Orthorhombic KPbP from first principles

This crystal was derived from KBi2 (Fd-3m) by replacing Bi by Pb, then replacing 50% of the Pb by P in an ordered pattern.

How was it computed?
We optimised the atoms and lattice with plane-wave r2SCAN in VASP, keeping the symmetry. We then ran WC (GPAW) on the result. For comparison we relaxed it with PBE (Quantum ESPRESSO) and the machine-learned potential PET-OMat-S.

Computing times, on virtual CPUs of a shared server
Method | k-points | One run
r2SCAN (VASP) | 7×7×7 | not given
r2SCAN (GPAW) | 7×7×7 | 5.5 min on 8 CPUs
PBE (Quantum ESPRESSO) | 7×7×7 | not given
WC (GPAW) | 7×7×7 | 5.4 min on 2 CPUs
r2SCAN+rVV10 (VASP) | 7×7×7 | not given
PET-OMat-S | n/a | under 1 s on 1 CPU
One run is the wall time to compute the 6-atom cell from scratch, at fixed geometry with those k-points, plus any analysis of its bands, orbitals and charges, which differs between methods.

A machine-learned potential finds that this structure, once disturbed, distorts and gains at least 175 meV per atom. The density of states is a broadened average over interpolated bands, and can be 20% or more from the value at the Fermi level itself. The formation energy's elemental references include orthorhombic P.

Where are the atoms?
{"space_group": "Imma (No. 74)", "abc_angstrom": [6.178, 6.414, 8.45], "angles": [90, 90, 90], "sites": [["K", "4e", 0, 0.75, 0.1409], ["Pb", "4c", 0.25, 0.25, 0.25], ["P", "4b", 0, 0, 0.5]]}

What is known of its stability?
At 0 K, local-orbital LDA in the program SIESTA finds it unstable, with imaginary vibration at the zone centre (down to 173i cm⁻¹).

What does the calculation predict?
Property | r2SCAN | PBE | PET-OMat-S | WC
Formation energy (eV/atom) | −0.129 | −0.065 | −0.016 | n/a
Volume per atom (Å³) | 27.90 | 28.62 | 28.92 | n/a
Bulk modulus (GPa) | n/a | n/a | 30 | n/a
Density of states within 0.4 eV of E_F (states/eV per atom) | 0.23 | 0.29 | n/a | 0.27

It has no band gap in r2SCAN, and the states at the Fermi level are mainly Pb p and P p.